Relaxed structures: Si4GeSn3

Biaxial strain was applied to Si4GeSn3 in the (001) plane. Positive strain is tensile. Indices refer to the conventional cell of the ordered crystal (Cmm2). The atoms and the rest of the lattice relaxed, so that the only stress is the imposed one.

Si4GeSn3 (Cmm2), relaxed in revTPSS (VASP):
{"group": "Cmm2", "cell": {"a": 8.219, "b": 8.373, "c": 5.941}, "sites": [["Ge", "2a", 0, 0, 0.0235], ["Si", "4c", 0.25, 0.25, 0.4768], ["Si", "4e", 0, 0.24, 0.2626], ["Sn", "2b", 0, 0.5, 0.0281], ["Sn", "4d", 0.2439, 0, 0.7348]]}

Si4GeSn3 (Cmm2), -0.8% biaxial strain in the (001) plane, relaxed in r2SCAN (VASP):
{"group": "Cmm2", "cell": {"a": 8.173, "b": 8.28, "c": 5.969}, "sites": [["Ge", "2a", 0, 0, 0.9765], ["Si", "4c", 0.25, 0.25, 0.5226], ["Si", "4e", 0, 0.2404, 0.7378], ["Sn", "2b", 0, 0.5, 0.9734], ["Sn", "4d", 0.2433, 0, 0.2647]]}

Si4GeSn3 (Cmm2), -0.8% biaxial strain in the (001) plane, relaxed in PBEsol (GPAW):
{"group": "Cmm2", "cell": {"a": 8.145, "b": 8.267, "c": 5.955}, "sites": [["Ge", "2a", 0, 0, 0.0225], ["Si", "4c", 0.25, 0.25, 0.4777], ["Si", "4e", 0, 0.2403, 0.2622], ["Sn", "2b", 0, 0.5, 0.0275], ["Sn", "4d", 0.2438, 0, 0.735]]}

Si4GeSn3 (Cmm2), -0.8% biaxial strain in the (001) plane, relaxed in revTPSS (VASP):
{"group": "Cmm2", "cell": {"a": 8.153, "b": 8.306, "c": 5.982}, "sites": [["Ge", "2a", 0, 0, 0.9766], ["Si", "4c", 0.25, 0.25, 0.5233], ["Si", "4e", 0, 0.2398, 0.7373], ["Sn", "2b", 0, 0.5, 0.9717], ["Sn", "4d", 0.244, 0, 0.2653]]}

Si4GeSn3 (Cmm2), +0.8% biaxial strain in the (001) plane, relaxed in r2SCAN (VASP):
{"group": "Cmm2", "cell": {"a": 8.304, "b": 8.413, "c": 5.893}, "sites": [["Ge", "2a", 0, 0, 0.9763], ["Si", "4c", 0.25, 0.25, 0.5224], ["Si", "4e", 0, 0.2408, 0.7379], ["Sn", "2b", 0, 0.5, 0.9738], ["Sn", "4d", 0.2432, 0, 0.2647]]}

Si4GeSn3 (Cmm2), +0.8% biaxial strain in the (001) plane, relaxed in PBEsol (GPAW):
{"group": "Cmm2", "cell": {"a": 8.276, "b": 8.401, "c": 5.87}, "sites": [["Ge", "2a", 0, 0, 0.9772], ["Si", "4c", 0.25, 0.25, 0.5222], ["Si", "4e", 0, 0.2407, 0.7378], ["Sn", "2b", 0, 0.5, 0.9728], ["Sn", "4d", 0.2436, 0, 0.265]]}

Si4GeSn3 (Cmm2), +0.8% biaxial strain in the (001) plane, relaxed in revTPSS (VASP):
{"group": "Cmm2", "cell": {"a": 8.285, "b": 8.44, "c": 5.898}, "sites": [["Ge", "2a", 0, 0, 0.0236], ["Si", "4c", 0.25, 0.25, 0.4769], ["Si", "4e", 0, 0.2402, 0.2626], ["Sn", "2b", 0, 0.5, 0.028], ["Sn", "4d", 0.2438, 0, 0.7347]]}

Si4GeSn3 (Cmm2), +1.6% biaxial strain in the (001) plane, relaxed in r2SCAN (VASP):
{"group": "Cmm2", "cell": {"a": 8.37, "b": 8.48, "c": 5.855}, "sites": [["Ge", "2a", 0, 0, 0.9761], ["Si", "4c", 0.25, 0.25, 0.5223], ["Si", "4e", 0, 0.241, 0.738], ["Sn", "2b", 0, 0.5, 0.974], ["Sn", "4d", 0.2431, 0, 0.2647]]}

Si4GeSn3 (Cmm2), +1.6% biaxial strain in the (001) plane, relaxed in PBEsol (GPAW):
{"group": "Cmm2", "cell": {"a": 8.342, "b": 8.467, "c": 5.828}, "sites": [["Ge", "2a", 0, 0, 0.9771], ["Si", "4c", 0.25, 0.25, 0.5222], ["Si", "4e", 0, 0.2408, 0.7378], ["Sn", "2b", 0, 0.5, 0.9728], ["Sn", "4d", 0.2436, 0, 0.2651]]}

Si4GeSn3 (Cmm2), +1.6% biaxial strain in the (001) plane, relaxed in revTPSS (VASP):
{"group": "Cmm2", "cell": {"a": 8.351, "b": 8.507, "c": 5.855}, "sites": [["Ge", "2a", 0, 0, 0.9763], ["Si", "4c", 0.25, 0.25, 0.5231], ["Si", "4e", 0, 0.2404, 0.7374], ["Sn", "2b", 0, 0.5, 0.9719], ["Sn", "4d", 0.2438, 0, 0.2654]]}

Si4GeSn3 (Cmm2), +1.6% biaxial strain in the (001) plane, other dimensions held, relaxed in r2SCAN (VASP):
{"group": "Cmm2", "cell": {"a": 8.37, "b": 8.48, "c": 5.931}, "sites": [["Ge", "2a", 0, 0, 0.9765], ["Si", "4c", 0.25, 0.25, 0.5221], ["Si", "4e", 0, 0.241, 0.738], ["Sn", "2b", 0, 0.5, 0.9742], ["Sn", "4d", 0.2433, 0, 0.2645]]}

Si4GeSn3 (Cmm2), +1.6% biaxial strain in the (001) plane, other dimensions held, relaxed in PBEsol (GPAW):
{"group": "Cmm2", "cell": {"a": 8.342, "b": 8.467, "c": 5.913}, "sites": [["Ge", "2a", 0, 0, 0.9772], ["Si", "4c", 0.25, 0.25, 0.5219], ["Si", "4e", 0, 0.241, 0.7379], ["Sn", "2b", 0, 0.5, 0.9735], ["Sn", "4d", 0.2436, 0, 0.2649]]}

Si4GeSn3 (Cmm2), +1.6% biaxial strain in the (001) plane, other dimensions held, relaxed in revTPSS (VASP):
{"group": "Cmm2", "cell": {"a": 8.351, "b": 8.507, "c": 5.94}, "sites": [["Ge", "2a", 0, 0, 0.9763], ["Si", "4c", 0.25, 0.25, 0.5227], ["Si", "4e", 0, 0.2406, 0.7375], ["Sn", "2b", 0, 0.5, 0.9729], ["Sn", "4d", 0.2437, 0, 0.2651]]}
